Relaxed structures: CuTi2Sb3

In CuTi2Sb3, a fraction x of the Sb atoms was replaced by P. Every composition used one cell of 12 atoms with 6 of these sites, and the atoms and the lattice relaxed.

CuTi2Sb3 (P-4m2), relaxed in r2SCAN (our DFT code):
{"group": "P-4m2", "cell": {"a": 3.784, "c": 8.27}, "sites": [["Cu", "1a", 0, 0, 0], ["Sb", "1b", 0.5, 0.5, 0], ["Sb", "2g", 0, 0.5, 0.3754], ["Ti", "2g", 0, 0.5, 0.7368]]}

CuTi2Sb3 (P-4m2), relaxed in PBEsol (our DFT code):
{"group": "P-4m2", "cell": {"a": 3.743, "c": 8.188}, "sites": [["Cu", "1a", 0, 0, 0], ["Sb", "1b", 0.5, 0.5, 0], ["Sb", "2g", 0, 0.5, 0.3765], ["Ti", "2g", 0, 0.5, 0.7375]]}

CuTi2Sb3 (P-4m2), relaxed in SG4 (VASP):
{"group": "P-4m2", "cell": {"a": 3.739, "c": 8.178}, "sites": [["Cu", "1a", 0, 0, 0], ["Sb", "1b", 0.5, 0.5, 0], ["Sb", "2g", 0, 0.5, 0.377], ["Ti", "2g", 0, 0.5, 0.7375]]}

CuTi2Sb2P (Cm), relaxed in PBEsol (our DFT code):
{"group": "Cm", "cell": {"a": 7.266, "b": 7.274, "c": 8.704, "beta": 114.4}, "sites": [["Cu", "4b", 0.2442, 0.2462, 0.9977], ["P", "2a", 0.0023, 0, 0.9987], ["P", "2a", 0.0639, 0.5, 0.6374], ["Sb", "2a", 0.0713, 0, 0.6191], ["Sb", "2a", 0.4971, 0, 0.9969], ["Sb", "4b", 0.1923, 0.261, 0.3815], ["Ti", "2a", 0.3645, 0, 0.2599], ["Ti", "2a", 0.3949, 0.5, 0.2445], ["Ti", "4b", 0.3665, 0.2719, 0.7425]]}

CuTi2Sb2P (Cm), relaxed in r2SCAN+SOC (our DFT code):
{"group": "Cm", "cell": {"a": 7.413, "b": 7.196, "c": 8.956, "beta": 114.11}, "sites": [["Cu", "4b", 0.2386, 0.2375, 0.9816], ["P", "2a", 0.101, 0, 0.6885], ["P", "2a", 0.4927, 0.5, 0.0001], ["Sb", "2a", 0.0127, 0.5, 0.0028], ["Sb", "2a", 0.0467, 0.5, 0.6116], ["Sb", "4b", 0.1928, 0.2617, 0.3829], ["Ti", "2a", 0.3494, 0, 0.2429], ["Ti", "2a", 0.3958, 0.5, 0.2474], ["Ti", "4b", 0.3695, 0.2651, 0.7389]]}

CuTi2Sb2P (Cm), relaxed in HSE06 (our DFT code):
{"group": "Cm", "cell": {"a": 7.399, "b": 7.188, "c": 8.895, "beta": 114.33}, "sites": [["Cu", "4b", 0.2395, 0.2385, 0.9819], ["P", "2a", 0.0983, 0, 0.6851], ["P", "2a", 0.4927, 0.5, 0.0021], ["Sb", "2a", 0.0128, 0.5, 0.003], ["Sb", "2a", 0.046, 0.5, 0.6109], ["Sb", "4b", 0.1928, 0.2609, 0.3822], ["Ti", "2a", 0.3521, 0, 0.2455], ["Ti", "2a", 0.3969, 0.5, 0.2511], ["Ti", "4b", 0.3684, 0.2647, 0.737]]}

CuTi2SbP2 (Pmm2), relaxed in r2SCAN (our DFT code):
{"group": "Pmm2", "cell": {"a": 3.487, "b": 3.517, "c": 7.896}, "sites": [["Cu", "1b", 0, 0.5, 0.0103], ["P", "1c", 0.5, 0, 0.0023], ["P", "1d", 0.5, 0.5, 0.3617], ["Sb", "1a", 0, 0, 0.6079], ["Ti", "1a", 0, 0, 0.2578], ["Ti", "1d", 0.5, 0.5, 0.76]]}

CuTi2SbP2 (Pmm2), relaxed in PBEsol (our DFT code):
{"group": "Pmm2", "cell": {"a": 3.447, "b": 3.47, "c": 7.843}, "sites": [["Cu", "1a", 0, 0, 0.0093], ["P", "1c", 0.5, 0, 0.3656], ["P", "1d", 0.5, 0.5, 0.0031], ["Sb", "1b", 0, 0.5, 0.6053], ["Ti", "1b", 0, 0.5, 0.2571], ["Ti", "1c", 0.5, 0, 0.7596]]}

CuTi2SbP2 (Pmm2), relaxed in SG4 (VASP):
{"group": "Pmm2", "cell": {"a": 3.441, "b": 3.462, "c": 7.83}, "sites": [["Cu", "1a", 0, 0, 0.0086], ["P", "1c", 0.5, 0, 0.3681], ["P", "1d", 0.5, 0.5, 0.0031], ["Sb", "1b", 0, 0.5, 0.6045], ["Ti", "1b", 0, 0.5, 0.257], ["Ti", "1c", 0.5, 0, 0.7587]]}

CuTi2SbP2 (Pmm2), relaxed in r2SCAN+SOC (our DFT code):
{"group": "Pmm2", "cell": {"a": 3.488, "b": 3.519, "c": 7.89}, "sites": [["Cu", "1b", 0, 0.5, 0.0103], ["P", "1c", 0.5, 0, 0.0022], ["P", "1d", 0.5, 0.5, 0.3616], ["Sb", "1a", 0, 0, 0.6082], ["Ti", "1a", 0, 0, 0.2578], ["Ti", "1d", 0.5, 0.5, 0.7599]]}

CuTi2SbP2 (Pmm2), relaxed in HSE06 (our DFT code):
{"group": "Pmm2", "cell": {"a": 3.499, "b": 3.529, "c": 7.74}, "sites": [["Cu", "1b", 0, 0.5, 0.0071], ["P", "1c", 0.5, 0, 0.0026], ["P", "1d", 0.5, 0.5, 0.367], ["Sb", "1a", 0, 0, 0.6116], ["Ti", "1a", 0, 0, 0.2575], ["Ti", "1d", 0.5, 0.5, 0.7541]]}

Cu2Ti4SbP5 (Fmm2), relaxed in PBEsol (our DFT code):
{"group": "Fmm2", "cell": {"a": 6.819, "b": 6.822, "c": 15.299}, "sites": [["Cu", "8c", 0, 0.2444, 0.7492], ["P", "4a", 0, 0, 0.4327], ["P", "8b", 0.25, 0.25, 0.0619], ["P", "8d", 0.2482, 0, 0.7496], ["Sb", "4a", 0, 0, 0.9506], ["Ti", "4a", 0, 0, 0.1242], ["Ti", "4a", 0, 0, 0.6096], ["Ti", "8b", 0.25, 0.25, 0.3808]]}

Cu2Ti4SbP5 (Fmm2), relaxed in r2SCAN+SOC (our DFT code):
{"group": "Fmm2", "cell": {"a": 6.907, "b": 6.908, "c": 15.432}, "sites": [["Cu", "8d", 0.2427, 0, 0.7507], ["P", "4a", 0, 0, 0.0727], ["P", "8b", 0.25, 0.25, 0.4354], ["P", "8c", 0, 0.2478, 0.7502], ["Sb", "4a", 0, 0, 0.55], ["Ti", "4a", 0, 0, 0.3758], ["Ti", "4a", 0, 0, 0.8933], ["Ti", "8b", 0.25, 0.25, 0.1179]]}

Cu2Ti4SbP5 (Fmm2), relaxed in HSE06 (our DFT code):
{"group": "Fmm2", "cell": {"a": 6.906, "b": 6.922, "c": 15.232}, "sites": [["Cu", "8c", 0, 0.2403, 0.7487], ["P", "4a", 0, 0, 0.4289], ["P", "8b", 0.25, 0.25, 0.0648], ["P", "8d", 0.2499, 0, 0.7508], ["Sb", "4a", 0, 0, 0.9483], ["Ti", "4a", 0, 0, 0.124], ["Ti", "4a", 0, 0, 0.6052], ["Ti", "8b", 0.25, 0.25, 0.3825]]}

CuTi2P3 (P-4m2), relaxed in r2SCAN (our DFT code):
{"group": "P-4m2", "cell": {"a": 3.392, "c": 7.545}, "sites": [["Cu", "1a", 0, 0, 0], ["P", "1b", 0.5, 0.5, 0], ["P", "2g", 0, 0.5, 0.3733], ["Ti", "2g", 0, 0.5, 0.7201]]}

CuTi2P3 (P-4m2), relaxed in PBEsol (our DFT code):
{"group": "P-4m2", "cell": {"a": 3.357, "c": 7.463}, "sites": [["Cu", "1a", 0, 0, 0], ["P", "1b", 0.5, 0.5, 0], ["P", "2g", 0, 0.5, 0.375], ["Ti", "2g", 0, 0.5, 0.7219]]}

CuTi2P3 (P-4m2), relaxed in SG4 (VASP):
{"group": "P-4m2", "cell": {"a": 3.354, "c": 7.438}, "sites": [["Cu", "1a", 0, 0, 0], ["P", "1b", 0.5, 0.5, 0], ["P", "2g", 0, 0.5, 0.3751], ["Ti", "2g", 0, 0.5, 0.7218]]}

CuTi2P3 (P-4m2), relaxed in r2SCAN+SOC (our DFT code):
{"group": "P-4m2", "cell": {"a": 3.392, "c": 7.543}, "sites": [["Cu", "1a", 0, 0, 0], ["P", "1b", 0.5, 0.5, 0], ["P", "2g", 0, 0.5, 0.3732], ["Ti", "2g", 0, 0.5, 0.7201]]}

CuTi2P3 (P-4m2), relaxed in HSE06 (our DFT code):
{"group": "P-4m2", "cell": {"a": 3.383, "c": 7.489}, "sites": [["Cu", "1a", 0, 0, 0], ["P", "1b", 0.5, 0.5, 0], ["P", "2g", 0, 0.5, 0.3748], ["Ti", "2g", 0, 0.5, 0.7202]]}
